Trigonal CrNiTe2 from first principles

CrNiTe2 was built from CrFeTe2 (P-3m1; itself made from CrTe by substitution) by replacing Fe by Ni.

How was it computed?
The geometry is from PBEsol (GPAW, 650 eV cutoff) under symmetry constraints. Values from the machine-learned potential SevenNet-l3i5 follow a separate relaxation.

Computing times, on virtual CPUs of a shared server
Method | k-points | One run
PBEsol (GPAW) | 11×11×7 | 3.1 min on 6 CPUs
r2SCAN (VASP) | 11×11×7 | not given
SevenNet-l3i5 | n/a | under 1 s on 1 CPU
One run is the wall time to compute the 4-atom cell from scratch, at fixed geometry with those k-points, plus any analysis of its bands, orbitals and charges, which differs between methods.

The density of states is a broadened average over interpolated bands, and can be 20% or more from the value at the Fermi level itself. The Fermi velocity is from interpolated bands, which at times puts it 10 to 20% too low. The spins were started parallel, and another order may lie lower.

What does the calculation predict?
Property | Method and value
Formation energy (eV/atom) | PBEsol gives −0.099, SevenNet-l3i5 gives −0.149
Spin moment per atom (μB) | PBEsol gives 0.65
Volume per atom (Å³) | PBEsol gives 18.81, SevenNet-l3i5 gives 20.43
Bulk modulus (GPa) | SevenNet-l3i5 gives 74
Density of states at E_F (states/eV per atom) | PBEsol gives 0.64
Mean Fermi velocity (10⁵ m/s) | PBEsol gives 3.9

It has no band gap in PBEsol, and the states at the Fermi level are mainly Ni d and Cr d.

What is known of its stability?
At 0 K, SevenNet-l3i5 finds no imaginary vibration in a supercell of 32 atoms.

Where are the atoms?
The crystal is trigonal (P-3m1). Its primitive cell in extended XYZ format, in Å:
4
Lattice="3.9351 0 0 -1.9675 3.4079 0 0 0 5.6109" pbc="T T T"
Cr 0 0 0
Ni 0 0 2.805
Te 1.968 1.136 1.451
Te 0 2.272 4.16